Crystal record: SrCaSn2O6 (Imm2)

This crystal was modelled from SrCaZr2O6 (Imm2; itself made from SrRuO3 by substitution) by replacing Zr by Sn.

Method
Structure relaxed by r2SCAN in the program VASP. Also run on that structure: TASK (GPAW). Relaxed separately: LDA (ABINIT) and the machine-learned potential SevenNet-l3i5.

Computing times, on virtual CPUs of a shared server
Method | k-points | One run
r2SCAN (VASP) | 6×6×6 | not given
r2SCAN (GPAW) | 6×6×6 | 5.8 min on 8 CPUs
LDA (ABINIT) | 6×6×6 | not given
TASK (GPAW) | 6×6×6 | 7.1 min on 8 CPUs
SevenNet-l3i5 | n/a | under 1 s on 1 CPU
One run is the wall time to compute the 10-atom cell from scratch, at fixed geometry with those k-points, plus any analysis of its bands, orbitals and charges, which differs between methods.

Properties
Property | Method and value
Band gap (eV) | r2SCAN gives 2.78, LDA gives 2.35, TASK gives 3.57
Formation energy (eV/atom) | r2SCAN gives −2.500, LDA gives −2.575, SevenNet-l3i5 gives −2.211
Volume per atom (Å³) | r2SCAN gives 12.97, LDA gives 12.52, SevenNet-l3i5 gives 13.41
Harmonic-mean electron mass (m_e) | r2SCAN gives 0.358, TASK gives 0.381
Highest TO phonon at Γ (cm⁻¹) | SevenNet-l3i5 gives 693

In r2SCAN the gap is indirect; the valence edge is mainly O p; the conduction edge is mainly Sn s and O s.

Stability
At 0 K, local-orbital PBE+U in the program SIESTA finds it unstable, with imaginary vibration at the zone centre (down to 80i cm⁻¹).

Structure
Orthorhombic, Imm2 (No. 44), with a = 5.696 Å, b = 7.990 Å, c = 5.701 Å
O 8e (0.241, 0.198, 0.241), 2a (0, 0, 0.603), 2b (0, 1/2, 0.419)
Ca 2a (0, 0, 0.021)
Sr 2b (1/2, 0, 0.491)
Sn 4d (0, 0.250, 0.501)

Sr has 5 O at 2.44 to 2.59 Å; Ca has 5 O at 2.38 to 2.45 Å; Sn has 6 O at 2.05 to 2.08 Å.